LuSbO3 (R3m)

LuSbO3 was derived from LuBiO3 (R3c) by replacing Bi by Sb.

The geometry is from HSE06 (our DFT code, 420 eV cutoff) under symmetry constraints. Single-point runs followed with TASK (VASP). Values from r2SCAN (our DFT code) and the machine-learned potential MACE-MPA-0 follow a separate relaxation.

Computing times, on virtual CPUs of a shared AMD EPYC server
Method | k-points | One run
HSE06 (our DFT code) | 4×4×4 | 63 s on 2 CPUs
r2SCAN (our DFT code) | 5×5×5 | 46 s on 1 CPU
r2SCAN (our DFT code, second run) | 5×5×5 | 39 s on 1 CPU
TASK (VASP) | 5×5×5 | not given
HSE06+BSE (VASP) | 5×5×5 | not given
MACE-MPA-0 | n/a | under 1 s on 1 CPU
One run is the wall time to compute the 10-atom cell from scratch, at fixed geometry with those k-points, plus any analysis of its bands, orbitals and charges, which differs between methods. Semilocal runs correct the energies, forces and stresses of HSE06 (our DFT code) for a coarse k-mesh, and a single run's time leaves them out. The time of a method with +BSE in its name includes its semilocal bands and screening, but not the run whose gap it borrows.

Spin-orbit coupling is left out of the properties listed below, though the crystal holds Sb. TASK is a meta-GGA for band gaps, whose exchange depends strongly on the kinetic energy density, with LDA correlation.

data_LuSbO3
_symmetry_space_group_name_H-M 'R3m'
_symmetry_Int_Tables_number 160
_cell_length_a 6.105
_cell_length_b 6.105
_cell_length_c 7.908
_cell_angle_alpha 90
_cell_angle_beta 90
_cell_angle_gamma 120
loop_
_atom_site_label
_atom_site_fract_x
_atom_site_fract_y
_atom_site_fract_z
O1 0.373 0.1865 0.1078
Lu1 0 0 0.9991
Sb1 0 0 0.6192

Lu has 6 O at 2.15 to 2.36 Å; Sb has 3 O at 1.98 Å.

Property | HSE06 | r2SCAN | MACE-MPA-0 | TASK
Band gap (eV) | 4.76 | 3.87 | n/a | 5.03
Formation energy (eV/atom) | −2.444 | −2.584 | −2.649 | n/a
Volume per atom (Å³) | 17.02 | 16.77 | 17.14 | n/a
Bulk modulus (GPa) | 76 | 78 | 85 | n/a
Harmonic-mean electron mass (m_e) | 0.630 | 0.646 | n/a | 0.746
Harmonic-mean hole mass (m_e) | 2.00 | n/a | n/a | n/a
Shear modulus (GPa) | 29 | 29 | 34 | n/a
Debye temperature from elasticity (K) | 269 | 269 | 291 | n/a

At 0 K, PBEsol in our DFT code finds no imaginary vibration at the zone centre, though PBEsol in the program VASP finds a vibration that is very soft or unstable.